Relaxed structures: Sr2SnO4

In Sr2SnO4, one Sr atom in 8 was replaced by Sc, Ag or Lu. All runs used one cell of 28 atoms, in which the atoms and the lattice relaxed.

Sc substituting for Sr in Sr2SnO4 (P42/ncm), 1 in 8, relaxed in r2SCAN:
28
Lattice="5.7832 -0.033 0.025 -0.033 5.7832 0.025 0.053 0.053 12.471" pbc="T T T"
O 1.228 4.136 0.777
O 4.606 1.697 1.074
Sr 1.362 1.561 1.271
Sr 4.436 4.237 1.296
O 2.912 0.004 2.694
O 0.029 0.014 3.043
Sn 4.345 1.436 3.094
O 2.889 2.904 3.068
Sn 1.461 4.37 3.106
O 0.018 2.926 3.379
Sr 1.517 1.398 4.947
Sr 4.273 4.392 4.972
O 4.109 1.2 5.136
O 1.689 4.597 5.158
O 1.237 1.739 7.353
O 4.615 4.112 7.378
Sr 4.36 1.452 7.513
Sr 1.36 4.268 7.542
O 2.65 5.559 9.187
O 5.538 0.277 9.419
Sn 1.454 1.493 9.419
O 3.185 2.63 9.419
Sn 4.368 4.329 9.444
O 0.407 3.315 10.041
Sr 4.292 1.384 11.254
Sc 1.743 4.651 11.318
O 1.654 0.884 11.459
O 3.759 4.53 11.484

Sc substituting for Sr in Sr2SnO4 (P42/ncm), 1 in 8, relaxed in PBEsol:
28
Lattice="5.7976 -0.0381 0.0276 -0.0381 5.7976 0.0276 0.0594 0.0594 12.3261" pbc="T T T"
O 1.205 4.123 0.764
O 4.656 1.738 1.048
Sr 1.346 1.583 1.263
Sr 4.462 4.226 1.29
O 2.924 0.006 2.599
O 0.031 0.017 3.008
O 2.897 2.911 3.036
Sn 4.355 1.437 3.062
Sn 1.467 4.385 3.069
O 0.018 2.936 3.395
Sr 1.541 1.387 4.89
Sr 4.266 4.421 4.917
O 4.081 1.163 5.095
O 1.73 4.648 5.115
O 1.209 1.774 7.254
O 4.653 4.089 7.281
Sr 4.395 1.477 7.431
Sr 1.35 4.268 7.457
O 2.659 5.577 9.055
O 5.55 0.282 9.318
Sn 1.457 1.5 9.311
O 3.2 2.632 9.318
Sn 4.38 4.337 9.338
O 0.419 3.337 9.934
Sr 4.269 1.351 11.129
Sc 1.746 4.664 11.191
O 1.683 0.876 11.343
O 3.756 4.563 11.371

Sc substituting for Sr in Sr2SnO4 (P42/ncm), 1 in 8, relaxed in r2SCAN+D3(BJ)-ATM:
28
Lattice="5.7614 -0.0371 0.0242 -0.0371 5.7614 0.0242 0.0511 0.0511 12.4537" pbc="T T T"
O 1.235 4.134 0.866
O 4.578 1.678 1.08
Sr 1.362 1.547 1.27
Sr 4.409 4.224 1.294
O 2.902 0.003 2.693
O 0.032 0.015 3.034
Sn 4.328 1.429 3.082
O 2.877 2.894 3.059
Sn 1.45 4.35 3.072
O 0.017 2.916 3.362
Sr 1.503 1.395 4.93
Sr 4.257 4.365 4.954
O 4.108 1.209 5.099
O 1.667 4.566 5.118
O 1.247 1.722 7.311
O 4.584 4.109 7.335
Sr 4.334 1.435 7.487
Sr 1.354 4.253 7.521
O 2.603 5.503 9.216
O 5.492 0.292 9.39
Sn 1.441 1.489 9.405
O 3.192 2.593 9.39
Sn 4.351 4.303 9.43
O 0.431 3.33 10.073
Sr 4.277 1.378 11.235
Sc 1.738 4.637 11.314
O 1.63 0.871 11.469
O 3.733 4.492 11.494

Ag substituting for Sr in Sr2SnO4 (P42/ncm), 1 in 8, spin-polarized, relaxed in r2SCAN:
28
Lattice="5.7436 0.0012 0.0042 0.0012 5.7436 0.0042 0.0087 0.0087 12.5204" pbc="T T T"
O 4.516 1.645 1.083
O 1.169 4.041 1.094
Sr 1.369 1.506 1.266
Sr 4.379 4.242 1.271
O 2.863 5.734 2.781
Sn 4.299 1.428 3.115
O 2.866 2.868 3.115
Sn 1.432 4.304 3.134
O 5.741 5.738 3.119
O 5.737 2.866 3.454
Sr 1.485 1.372 4.98
Sr 4.245 4.358 4.984
O 4.081 1.209 5.143
O 1.645 4.516 5.171
O 1.21 1.694 7.363
O 4.567 4.083 7.367
Sr 4.345 1.473 7.525
Sr 1.361 4.232 7.596
O 2.815 5.687 8.983
O 5.587 0.18 9.373
Sn 1.448 1.444 9.391
O 3.052 2.716 9.373
Sn 4.316 4.32 9.395
O 0.175 3.046 9.861
Sr 4.289 1.417 11.217
O 1.686 1.056 11.415
Ag 1.689 4.56 11.422
O 3.928 4.558 11.42

Ag substituting for Sr in Sr2SnO4 (P42/ncm), 1 in 8, spin-polarized, relaxed in PBEsol:
28
Lattice="5.7545 -0.0146 0.0136 -0.0146 5.7545 0.0136 0.0293 0.0293 12.3761" pbc="T T T"
O 4.566 1.682 1.067
O 1.137 4.021 1.065
Sr 1.357 1.525 1.246
Sr 4.395 4.227 1.26
O 2.862 5.747 2.687
Sn 4.312 1.428 3.081
O 2.873 2.878 3.084
Sn 1.438 4.323 3.109
O -0.007 5.757 3.084
O 5.754 2.869 3.476
Sr 1.51 1.367 4.927
Sr 4.237 4.38 4.941
O 4.06 1.175 5.095
O 1.683 4.568 5.135
O 1.207 1.728 7.272
O 4.598 4.077 7.285
Sr 4.367 1.482 7.446
Sr 1.346 4.231 7.526
O 2.788 5.672 8.884
O 5.57 0.217 9.263
Sn 1.456 1.456 9.304
O 3.102 2.685 9.263
Sn 4.326 4.326 9.318
O 0.221 3.105 9.789
Sr 4.287 1.402 11.1
O 1.706 1.061 11.312
Ag 1.671 4.556 11.313
O 3.931 4.576 11.326

Ag substituting for Sr in Sr2SnO4 (P42/ncm), 1 in 8, spin-polarized, relaxed in r2SCAN+D3(BJ)-ATM:
28
Lattice="5.726 0.0009 0.0041 0.0009 5.726 0.0041 0.0084 0.0084 12.4998" pbc="T T T"
O 4.5 1.637 1.079
O 1.168 4.03 1.088
Sr 1.366 1.499 1.262
Sr 4.363 4.23 1.266
O 2.854 5.716 2.777
Sn 4.286 1.423 3.11
O 2.857 2.859 3.11
Sn 1.427 4.29 3.128
O 5.722 5.72 3.114
O 5.719 2.857 3.447
Sr 1.479 1.37 4.973
Sr 4.233 4.342 4.977
O 4.07 1.207 5.137
O 1.638 4.5 5.165
O 1.209 1.688 7.349
O 4.551 4.072 7.353
Sr 4.328 1.466 7.511
Sr 1.359 4.221 7.58
O 2.805 5.667 8.971
O 5.568 0.183 9.359
Sn 1.444 1.441 9.377
O 3.046 2.705 9.359
Sn 4.304 4.307 9.381
O 0.182 3.045 9.849
Sr 4.276 1.414 11.202
O 1.678 1.051 11.399
Ag 1.676 4.538 11.395
O 3.915 4.541 11.403

Lu substituting for Sr in Sr2SnO4 (P42/ncm), 1 in 8, relaxed in r2SCAN:
28
Lattice="5.8089 -0.0217 0.0172 -0.0217 5.7983 0.0243 0.0356 0.0504 12.4844" pbc="T T T"
O 1.209 4.159 0.858
O 4.627 1.7 1.079
Sr 1.356 1.56 1.299
Sr 4.443 4.256 1.318
O 2.912 0.007 2.721
O 0.013 0.014 3.082
Sn 4.354 1.448 3.107
O 2.892 2.912 3.068
Sn 1.457 4.377 3.107
O 0.006 2.93 3.401
Sr 1.522 1.392 4.944
Sr 4.276 4.415 4.965
O 4.101 1.217 5.154
O 1.705 4.602 5.164
O 1.192 1.73 7.352
O 4.641 4.147 7.372
Sr 4.4 1.46 7.519
Sr 1.359 4.27 7.523
O 2.669 5.586 9.177
Sn 1.452 1.5 9.408
O 3.156 2.671 9.397
Sn 4.378 4.347 9.429
O 5.598 0.236 9.481
O 0.34 3.259 9.978
Sr 4.297 1.423 11.264
Lu 1.691 4.644 11.277
O 1.69 0.985 11.467
O 3.824 4.525 11.484

Lu substituting for Sr in Sr2SnO4 (P42/ncm), 1 in 8, relaxed in r2SCAN+D3(BJ)-ATM:
28
Lattice="5.7972 -0.0195 0.0137 -0.0196 5.7773 0.028 0.0282 0.0584 12.4623" pbc="T T T"
O 1.19 4.162 0.853
O 4.622 1.686 1.072
Sr 1.352 1.559 1.295
Sr 4.428 4.25 1.313
O 2.9 0.014 2.717
O 2.884 2.907 3.047
O 0.008 0.017 3.094
Sn 4.341 1.448 3.101
Sn 1.45 4.366 3.105
O 0.003 2.921 3.396
Sr 1.514 1.392 4.937
Sr 4.268 4.399 4.959
O 4.081 1.229 5.149
O 1.706 4.577 5.162
O 1.165 1.713 7.339
O 4.641 4.174 7.358
Sr 4.398 1.434 7.503
Sr 1.362 4.257 7.512
O 2.67 5.578 9.158
O 3.151 2.665 9.338
Sn 1.449 1.503 9.39
Sn 4.366 4.335 9.413
O 5.602 0.224 9.509
O 0.334 3.245 9.963
Sr 4.277 1.445 11.242
Lu 1.665 4.647 11.257
O 1.711 1.011 11.448
O 3.796 4.481 11.46
